Trigonal RuWCN from first principles

This crystal was derived from RuMoCN (P3m1; itself made from MoN by substitution) by replacing Mo by W.

VASP relaxed the cell in r2SCAN, with PBE PAW potentials (C, N, Ru_pv, W_sv), a 520 eV cutoff, Gaussian smearing of 0.1 eV. A copy was also relaxed with PBEsol (GPAW) and the machine-learned potential SevenNet-l3i5.

Computing times, on virtual CPUs of a shared server
Method | k-points | One run
r2SCAN (VASP) | 15×15×3 | not given
r2SCAN (GPAW) | 15×15×3 | 2.6 min on 8 CPUs
PBEsol (GPAW) | 15×15×3 | 2.3 min on 4 CPUs
MS2 (GPAW) | 15×15×3 | 4.9 min on 4 CPUs
SevenNet-l3i5 | n/a | under 1 s on 1 CPU
One run is the wall time to compute the 8-atom cell from scratch, at fixed geometry with those k-points, plus any analysis of its bands, orbitals and charges, which differs between methods.

A machine-learned potential finds that this structure, once disturbed, distorts and gains at least 73 meV per atom. The density of states is a broadened average over interpolated bands, and can be 20% or more from the value at the Fermi level itself. The formation energy's elemental references include diamond-cubic C.

data_RuWCN
_symmetry_space_group_name_H-M 'P3m1'
_symmetry_Int_Tables_number 156
_cell_length_a 2.875
_cell_length_b 2.875
_cell_length_c 11.402
_cell_angle_alpha 90
_cell_angle_beta 90
_cell_angle_gamma 120
loop_
_atom_site_label
_atom_site_fract_x
_atom_site_fract_y
_atom_site_fract_z
C1 0.6667 0.3333 0.6247
C2 0.6667 0.3333 0.8797
N1 0.3333 0.6667 0.37
N2 0.3333 0.6667 0.1406
W1 0 0 0.2507
W2 0 0 0.5051
Ru1 0 0 0.7488
Ru2 0 0 0.9805

Property | Method and value
Formation energy (eV/atom) | r2SCAN gives 0.082, PBEsol gives 0.035, SevenNet-l3i5 gives 0.187
Volume per atom (Å³) | r2SCAN gives 10.20, PBEsol gives 9.98, SevenNet-l3i5 gives 10.63
Density of states at E_F (states/eV per atom) | r2SCAN gives 0.45, PBEsol gives 0.48

It has no band gap in r2SCAN, and the states at the Fermi level are mainly Ru d and W d.

At 0 K, SevenNet-l3i5 finds it unstable, with imaginary vibration at the zone centre (down to 36i cm⁻¹). In r2SCAN it is unstable against its elements.